Relaxed structures: Ta7Cr

In Ta7Cr, every Ta atom was replaced by Ti, Zr or Nb. Each began in the structure of Ta7Cr, and the atoms and the lattice relaxed within its symmetry.

Ta7Cr (Cmmm), relaxed in optB88-vdW (VASP):
{"group": "Cmmm", "cell": {"a": 6.541, "b": 13.075, "c": 3.25}, "sites": [["Cr", "2b", 0, 0.5, 0], ["Ta", "2a", 0, 0, 0], ["Ta", "4i", 0, 0.2458, 0], ["Ta", "8q", 0.2372, 0.3802, 0.5]]}

Ta7Cr (Cmmm), relaxed in MS1 (VASP):
{"group": "Cmmm", "cell": {"a": 6.486, "b": 12.946, "c": 3.215}, "sites": [["Cr", "2b", 0, 0.5, 0], ["Ta", "2a", 0, 0, 0], ["Ta", "4i", 0, 0.2459, 0], ["Ta", "8q", 0.2367, 0.3803, 0.5]]}

Ti7Cr (Cmmm), relaxed in PBEsol (our DFT code):
{"group": "Cmmm", "cell": {"a": 6.588, "b": 12.647, "c": 3.049}, "sites": [["Cr", "2b", 0, 0.5, 0], ["Ti", "2a", 0, 0, 0], ["Ti", "4i", 0, 0.2373, 0], ["Ti", "8q", 0.2158, 0.3854, 0.5]]}

Ti7Cr (Cmmm), relaxed in MS1 (VASP):
{"group": "Cmmm", "cell": {"a": 6.792, "b": 12.749, "c": 3.06}, "sites": [["Cr", "2b", 0, 0.5, 0], ["Ti", "2a", 0, 0, 0], ["Ti", "4i", 0, 0.2333, 0], ["Ti", "8q", 0.2114, 0.3858, 0.5]]}

Ti7Cr (Cmmm), relaxed in HSE06 (our DFT code):
{"group": "Cmmm", "cell": {"a": 6.799, "b": 12.721, "c": 3.046}, "sites": [["Cr", "2b", 0, 0.5, 0], ["Ti", "2a", 0, 0, 0], ["Ti", "4i", 0, 0.2322, 0], ["Ti", "8q", 0.2083, 0.3864, 0.5]]}

Zr7Cr (Cmmm), relaxed in PBEsol (our DFT code):
{"group": "Cmmm", "cell": {"a": 7.265, "b": 13.843, "c": 3.296}, "sites": [["Cr", "2b", 0, 0.5, 0], ["Zr", "2a", 0, 0, 0], ["Zr", "4i", 0, 0.2348, 0], ["Zr", "8q", 0.2129, 0.387, 0.5]]}

Zr7Cr (Cmmm), relaxed in MS1 (VASP):
{"group": "Cmmm", "cell": {"a": 7.489, "b": 13.968, "c": 3.312}, "sites": [["Cr", "2b", 0, 0.5, 0], ["Zr", "2a", 0, 0, 0], ["Zr", "4i", 0, 0.2316, 0], ["Zr", "8q", 0.2082, 0.3874, 0.5]]}

Zr7Cr (Cmmm), relaxed in HSE06 (our DFT code):
{"group": "Cmmm", "cell": {"a": 7.577, "b": 13.939, "c": 3.307}, "sites": [["Cr", "2b", 0, 0.5, 0], ["Zr", "2a", 0, 0, 0], ["Zr", "4i", 0, 0.2294, 0], ["Zr", "8q", 0.2038, 0.3878, 0.5]]}

Nb7Cr (Cmmm), relaxed in PBEsol (our DFT code):
{"group": "Cmmm", "cell": {"a": 6.458, "b": 12.885, "c": 3.216}, "sites": [["Cr", "2b", 0, 0.5, 0], ["Nb", "2a", 0, 0, 0], ["Nb", "4i", 0, 0.2502, 0], ["Nb", "8q", 0.2408, 0.3792, 0.5]]}

Nb7Cr (Cmmm), relaxed in optB88-vdW (VASP):
{"group": "Cmmm", "cell": {"a": 6.522, "b": 13.011, "c": 3.245}, "sites": [["Cr", "2b", 0, 0.5, 0], ["Nb", "2a", 0, 0, 0], ["Nb", "4i", 0, 0.2499, 0], ["Nb", "8q", 0.2402, 0.3793, 0.5]]}

Nb7Cr (Cmmm), relaxed in MS1 (VASP):
{"group": "Cmmm", "cell": {"a": 6.501, "b": 12.968, "c": 3.229}, "sites": [["Cr", "2b", 0, 0.5, 0], ["Nb", "2a", 0, 0, 0], ["Nb", "4i", 0, 0.2495, 0], ["Nb", "8q", 0.239, 0.3797, 0.5]]}

Nb7Cr (Cmmm), relaxed in HSE06 (our DFT code):
{"group": "Cmmm", "cell": {"a": 6.523, "b": 12.98, "c": 3.218}, "sites": [["Cr", "2b", 0, 0.5, 0], ["Nb", "2a", 0, 0, 0], ["Nb", "4i", 0, 0.2476, 0], ["Nb", "8q", 0.2368, 0.3803, 0.5]]}

Zr7Cr (Cmmm), held on the lattice of Ta7Cr, relaxed in r2SCAN (our DFT code):
{"group": "Cmmm", "cell": {"a": 6.53, "b": 13.051, "c": 3.241}, "sites": [["Cr", "2b", 0, 0.5, 0], ["Zr", "2a", 0, 0, 0], ["Zr", "4i", 0, 0.2384, 0], ["Zr", "8q", 0.2232, 0.3847, 0.5]]}

Zr7Cr (Cmmm), held on the lattice of Ta7Cr, relaxed in PBEsol (our DFT code):
{"group": "Cmmm", "cell": {"a": 6.474, "b": 12.951, "c": 3.222}, "sites": [["Cr", "2b", 0, 0.5, 0], ["Zr", "2a", 0, 0, 0], ["Zr", "4i", 0, 0.24, 0], ["Zr", "8q", 0.2256, 0.384, 0.5]]}

Zr7Cr (Cmmm), held on the lattice of Ta7Cr, relaxed in MS1 (VASP):
{"group": "Cmmm", "cell": {"a": 6.485, "b": 12.943, "c": 3.215}, "sites": [["Cr", "2b", 0, 0.5, 0], ["Zr", "2a", 0, 0, 0], ["Zr", "4i", 0, 0.2389, 0], ["Zr", "8q", 0.2244, 0.3843, 0.5]]}

Zr7Cr (Cmmm), held on the lattice of Ta7Cr, relaxed in HSE06 (our DFT code):
{"group": "Cmmm", "cell": {"a": 6.643, "b": 13.103, "c": 3.19}, "sites": [["Cr", "2b", 0, 0.5, 0], ["Zr", "2a", 0, 0, 0], ["Zr", "4i", 0, 0.2354, 0], ["Zr", "8q", 0.2182, 0.3855, 0.5]]}
